Crystal record: La4Zn8In3Ga (Fmm2)

This crystal was derived from LaZn2In (Cmcm; itself a constructed crystal) by relaxing it anew from a structure of space group Pmma, then replacing 25% of the In by Ga in an ordered pattern.

We optimised the atoms and lattice with plane-wave r2SCAN in VASP, keeping the symmetry. For comparison we relaxed it with PBEsol (VASP) and the machine-learned potential SevenNet-0.

Computing times, on virtual CPUs of a shared Intel Xeon server
Method | k-points | One run
r2SCAN (VASP) | 5×5×5 | 11 min on 16 CPUs
PBEsol (VASP) | 5×5×5 | 4.4 min on 12 CPUs
SevenNet-0 | n/a | under 1 s on 1 CPU
One run is the wall time to compute the 16-atom cell from scratch, at fixed geometry with those k-points, plus any analysis of its bands, orbitals and charges, which differs between methods.

The density of states is a broadened average over interpolated bands, and can be 20% or more from the value at the Fermi level itself.

data_La4Zn8In3Ga
_symmetry_space_group_name_H-M 'Fmm2'
_symmetry_Int_Tables_number 42
_cell_length_a 8.48
_cell_length_b 10.751
_cell_length_c 15.339
_cell_angle_alpha 90
_cell_angle_beta 90
_cell_angle_gamma 90
loop_
_atom_site_label
_atom_site_fract_x
_atom_site_fract_y
_atom_site_fract_z
Zn1 0 0.1242 0.1242
Zn2 0 0.3748 0.1234
Zn3 0.2527 0 0.0752
Zn4 0.25 0.25 0.1724
Ga1 0 0 0.4661
In1 0 0 0.9549
In2 0 0.2558 0.293
La1 0.2406 0 0.2811
La2 0.25 0.25 0.4703

Property | r2SCAN | PBEsol | SevenNet-0
Formation energy (eV/atom) | −0.452 | −0.392 | −0.415
Volume per atom (Å³) | 21.85 | 21.12 | 22.11
Bulk modulus (GPa) | n/a | n/a | 54
Density of states within 0.4 eV of E_F (states/eV per atom) | 0.41 | 0.46 | n/a

It has no band gap in r2SCAN.

At 0 K, SevenNet-0 finds no imaginary vibration in a supercell of 64 atoms. Its r2SCAN energy of mixing from LaZn2In and LaZn2Ga in the Pmma structure is +8 meV/atom.